Relaxed structures: BaCl2

In BaCl2, every Ba atom was replaced by Ca, Sr or Pb. Each began in the structure of BaCl2, and the atoms and the lattice relaxed within its symmetry.

BaCl2 (Fm-3m), relaxed in PBEsol (VASP):
{"group": "Fm-3m", "cell": {"a": 7.266}, "sites": [["Ba", "4a", 0, 0, 0], ["Cl", "8c", 0.25, 0.25, 0.25]]}

SrCl2 (Fm-3m), held on the lattice of BaCl2, relaxed in PBEsol (VASP):
{"group": "Fm-3m", "cell": {"a": 7.266}, "sites": [["Cl", "8c", 0.25, 0.25, 0.25], ["Sr", "4a", 0, 0, 0]]}
